Relaxed structures: LiCuBr2

Films of LiCuBr2 with (100) faces were cut to different thicknesses. Each has the bulk's composition, and bare surfaces. Indices refer to the conventional cell of the ordered crystal (Pmn21). On the hexagonal axes of the simpler crystal in which Li and Cu aren't told apart, (100) is of the type {11-20}. The in-plane lattice was held at the bulk's, and all atoms relaxed.

The (100) surface of LiCuBr2 (Pmn21), 4.0 Å film, relaxed in PBEsol (VASP):
8
Lattice="6.9594 0 0 0 6.5774 0 0 0 15.0123" pbc="T T F"
Br 3.918 3.23 6.288
Br 6.553 6.284 6.436
Cu 5.885 4.116 7.146
Li 4.733 1.168 7.37
Li 2.227 4.457 7.642
Cu 1.074 0.827 7.866
Br 0.406 2.996 8.576
Br 3.042 6.519 8.724

The (100) surface of LiCuBr2 (Pmn21), 6.0 Å film, relaxed in PBEsol (VASP):
12
Lattice="6.9594 0 0 0 6.5774 0 0 0 17.0246" pbc="T T F"
Br 6.548 6.563 6.254
Br 4.151 3.407 6.419
Li 4.342 0.992 6.783
Cu 6.138 4.452 7.246
Br 2.803 0.019 8.512
Br 0.583 3.024 8.512
Li 2.943 4.055 8.512
Cu 0.206 6.473 8.512
Cu 6.138 4.452 9.779
Li 4.342 0.992 10.242
Br 4.151 3.407 10.606
Br 6.548 6.563 10.771

The (100) surface of LiCuBr2 (Pmn21), 8.0 Å film, relaxed in PBEsol (VASP):
16
Lattice="6.9594 0 0 0 6.5774 0 0 0 19.0369" pbc="T T F"
Br 4.041 3.299 6.278
Br 6.65 6.448 6.471
Li 4.565 1.026 6.991
Cu 5.957 4.309 7.111
Li 2.895 4.071 8.319
Cu 0.611 0.715 8.521
Br 0.518 3.154 8.537
Br 2.948 6.576 8.587
Br 4.011 3.287 10.45
Cu 6.348 4.004 10.516
Br 6.442 6.443 10.5
Li 4.065 0.783 10.718
Cu 1.002 1.02 11.926
Li 2.394 4.315 12.046
Br 0.31 3.159 12.566
Br 2.918 0.01 12.759
